Relaxed structures: Sr2PdSn3

The amount of Eu in Sr2PdSn3 was varied, by putting it in place of one Sr atom (next to 2 Pd and 10 Sn) in cells of 24 and 12 atoms. In each cell the atoms and the lattice relaxed.

Sr2PdSn3 (Fmmm), relaxed in HSEsol:
{"group": "Fmmm", "cell": {"a": 9.183, "b": 9.329, "c": 16.174}, "sites": [["Pd", "8i", 0, 0, 0.1667], ["Sn", "8i", 0, 0, 0.3269], ["Sn", "16m", 0, 0.2418, 0.0861], ["Sr", "8f", 0.25, 0.25, 0.25], ["Sr", "8g", 0.2465, 0, 0]]}

Eu substituting for Sr (next to 2 Pd and 10 Sn) in Sr2PdSn3 (Fmmm), 12.5% Eu, spin-polarized, relaxed in PBEsol:
{"group": "Cmm2", "cell": {"a": 9.373, "b": 16.232, "c": 8.973}, "sites": [["Eu", "2a", 0, 0, 0.7521], ["Pd", "4e", 0, 0.1671, 0.9986], ["Pd", "4e", 0, 0.3335, 0.4984], ["Sn", "4e", 0, 0.1727, 0.5026], ["Sn", "4e", 0, 0.3275, 0.0038], ["Sn", "8f", 0.2399, 0.0861, 0.992], ["Sn", "8f", 0.2422, 0.4138, 0.5057], ["Sr", "2a", 0, 0, 0.2456], ["Sr", "2b", 0, 0.5, 0.2551], ["Sr", "2b", 0, 0.5, 0.7476], ["Sr", "4c", 0.25, 0.25, 0.2508], ["Sr", "4c", 0.25, 0.25, 0.7502]]}

Eu substituting for Sr (next to 2 Pd and 10 Sn) in Sr2PdSn3 (Fmmm), 12.5% Eu, spin-polarized, relaxed in HSEsol:
{"group": "Cmm2", "cell": {"a": 9.344, "b": 16.175, "c": 9.097}, "sites": [["Eu", "2a", 0, 0, 0.7537], ["Pd", "4e", 0, 0.1671, 0.0001], ["Pd", "4e", 0, 0.3335, 0.4995], ["Sn", "4e", 0, 0.1725, 0.501], ["Sn", "4e", 0, 0.3278, 0.0012], ["Sn", "8f", 0.2414, 0.0861, 0.9962], ["Sn", "8f", 0.2428, 0.4139, 0.5028], ["Sr", "2a", 0, 0, 0.245], ["Sr", "2b", 0, 0.5, 0.2556], ["Sr", "2b", 0, 0.5, 0.7458], ["Sr", "4c", 0.25, 0.25, 0.2502], ["Sr", "4c", 0.25, 0.25, 0.7501]]}

Eu substituting for Sr (next to 2 Pd and 10 Sn) in Sr2PdSn3 (Fmmm), 12.5% Eu, spin-polarized, relaxed in HSE06:
{"group": "Cmm2", "cell": {"a": 9.428, "b": 16.324, "c": 9.288}, "sites": [["Eu", "2a", 0, 0, 0.7529], ["Pd", "4e", 0, 0.1671, 0.9998], ["Pd", "4e", 0, 0.3334, 0.4997], ["Sn", "4e", 0, 0.1726, 0.501], ["Sn", "4e", 0, 0.3276, 0.001], ["Sn", "8f", 0.2414, 0.0861, 0.9971], ["Sn", "8f", 0.2425, 0.4139, 0.502], ["Sr", "2a", 0, 0, 0.246], ["Sr", "2b", 0, 0.5, 0.2545], ["Sr", "2b", 0, 0.5, 0.7465], ["Sr", "4c", 0.25, 0.25, 0.2503], ["Sr", "4c", 0.25, 0.25, 0.7501]]}

Eu substituting for Sr (next to 2 Pd and 10 Sn) in Sr2PdSn3 (Fmmm), 25% Eu, spin-polarized, relaxed in PBEsol:
{"group": "Fmm2", "cell": {"a": 9.363, "b": 16.232, "c": 8.875}, "sites": [["Eu", "4a", 0, 0, 0.7531], ["Pd", "8c", 0, 0.1675, 0.995], ["Sn", "8c", 0, 0.1716, 0.5095], ["Sn", "16e", 0.2403, 0.0857, 0.997], ["Sr", "4a", 0, 0, 0.2468], ["Sr", "8b", 0.25, 0.25, 0.2516]]}

Eu substituting for Sr (next to 2 Pd and 10 Sn) in Sr2PdSn3 (Fmmm), 25% Eu, spin-polarized, relaxed in HSEsol:
{"group": "Fmm2", "cell": {"a": 9.323, "b": 16.184, "c": 9.077}, "sites": [["Eu", "4a", 0, 0, 0.7536], ["Pd", "8c", 0, 0.1673, 0.999], ["Sn", "8c", 0, 0.1721, 0.5027], ["Sn", "16e", 0.2415, 0.0857, 0.999], ["Sr", "4a", 0, 0, 0.2463], ["Sr", "8b", 0.25, 0.25, 0.2505]]}

Eu substituting for Sr (next to 2 Pd and 10 Sn) in Sr2PdSn3 (Fmmm), 25% Eu, spin-polarized, relaxed in HSE06:
{"group": "Fmm2", "cell": {"a": 9.408, "b": 16.34, "c": 9.266}, "sites": [["Eu", "4a", 0, 0, 0.7528], ["Pd", "8c", 0, 0.1673, 0.9993], ["Sn", "8c", 0, 0.1723, 0.5021], ["Sn", "16e", 0.2414, 0.0858, 0.9992], ["Sr", "4a", 0, 0, 0.247], ["Sr", "8b", 0.25, 0.25, 0.2504]]}
